CuCoAl2 (I4/mmm)

CuCoAl2 was built from RuCoAl2 (I4/mmm; itself made from RuAl by substitution) by replacing Ru by Cu.

Structure relaxed by PBEsol in the program GPAW. Relaxed separately: the machine-learned potential PET-OMat-S and revPBE (VASP).

Computing times, on virtual CPUs of a shared server
Method | k-points | One run
PBEsol (GPAW) | 10×10×10 | 2.8 min on 6 CPUs
revPBE (VASP) | 10×10×10 | not given
MS2 (VASP) | 10×10×10 | not given
PET-OMat-S | n/a | under 1 s on 1 CPU
One run is the wall time to compute the 8-atom cell from scratch, at fixed geometry with those k-points, plus any analysis of its bands, orbitals and charges, which differs between methods.

The density of states is a broadened average over interpolated bands, and can be 20% or more from the value at the Fermi level itself. The properties listed below are for a state with no moment on Co.

The crystal is tetragonal (I4/mmm). Its primitive cell in extended XYZ format, in Å:
8
Lattice="-4.0398 0 0 0 0 -4.0398 2.0199 -5.9326 2.0199" pbc="T T T"
Al 0 0 -2.02
Al -2.02 0 0
Al 0 -2.966 -2.02
Al -2.02 -2.966 0
Co 0 -4.496 0
Co -2.02 -1.437 -2.02
Cu -2.02 -4.37 -2.02
Cu 0 -1.563 0

Formation energy (eV/atom): PBEsol gives −0.402, PET-OMat-S gives −0.388
Volume per atom (Å³): PBEsol gives 12.10, PET-OMat-S gives 12.39, revPBE gives 12.66
Bulk modulus (GPa): PET-OMat-S gives 144
Density of states at E_F (states/eV per atom): PBEsol gives 0.48, revPBE gives 0.51

It has no band gap in PBEsol, and the states at the Fermi level are mainly Co d.

At 0 K, PET-OMat-S finds no imaginary vibration in a supercell of 64 atoms.